Relaxed structures: Al8P3As5

One point defect at a time was put into Al8P3As5: Al vacancy (site 1 of 8); Al vacancy (site 5 of 8). The perfect cell has 32 atoms. Its lattice was held, and the atoms relaxed.

A neutral Al vacancy (site 1 of 8) in Al8P3As5 (Cm), 32-atom cell, spin-polarized, relaxed in PBE (GPAW):
31
Lattice="0 7.9962 0 0.6059 3.9981 -6.8909 -13.0975 -1.999 -0.0062" pbc="T T T"
P -10.014 5.996 -6.688
P -10.031 9.995 -6.685
Al -2.731 6.001 -6.085
Al -2.725 9.992 -6.084
As -0.263 5.995 -5.837
As -0.259 9.998 -5.837
Al -6.121 3.998 -5.181
Al -6.128 7.996 -5.173
As -3.656 3.997 -4.959
As -3.664 7.998 -4.942
Al -9.55 2 -4.335
Al -9.522 5.995 -4.313
As -7.062 2.002 -4.095
As -7.051 5.993 -4.084
Al -12.746 4.008 -3.432
Al -12.742 7.985 -3.433
P -10.369 3.997 -3.237
P -10.365 7.996 -3.238
Al -3.08 3.998 -2.541
Al -3.046 7.997 -2.523
As -0.603 3.996 -2.372
As -0.577 7.997 -2.255
Al -6.364 2.001 -1.724
Al -6.35 5.997 -1.72
P -3.965 2 -1.514
P -3.957 5.997 -1.511
Al -9.825 -0.018 -0.879
Al -9.828 4.016 -0.878
As -7.335 -0.004 -0.668
As -7.336 4.004 -0.663
Al -12.986 1.999 -0.028

A neutral Al vacancy (site 5 of 8) in Al8P3As5 (Cm), 32-atom cell, spin-polarized, relaxed in PBE (GPAW):
31
Lattice="0 7.9962 0 0.6059 3.9981 -6.8909 -13.0975 -1.999 -0.0062" pbc="T T T"
Al -12.373 5.992 -6.887
Al -12.386 10.003 -6.894
P -10.034 5.86 -6.598
P -10.044 10.121 -6.611
Al -2.777 5.998 -6.09
Al -2.735 9.995 -6.086
As -0.315 6.001 -5.829
As -0.258 9.995 -5.821
Al -6.121 3.994 -5.175
Al -6.159 8 -5.245
As -3.655 3.991 -4.951
As -3.682 8.004 -4.973
Al -9.472 1.992 -4.288
Al -9.454 6.006 -4.28
As -7.02 1.99 -4.077
As -7.001 6.005 -4.073
Al -12.724 4.003 -3.448
Al -12.729 7.993 -3.442
P -10.36 4.002 -3.341
P -10.349 7.994 -3.231
Al -3.066 3.999 -2.539
Al -3.11 7.998 -2.549
As -0.583 3.998 -2.356
As -0.615 7.999 -2.363
Al -6.384 2.058 -1.695
Al -6.37 5.937 -1.687
P -3.974 2.012 -1.519
P -3.959 5.987 -1.51
Al -9.732 -0.004 -0.894
As -7.277 -0.002 -0.675
As -7.535 3.999 -0.691
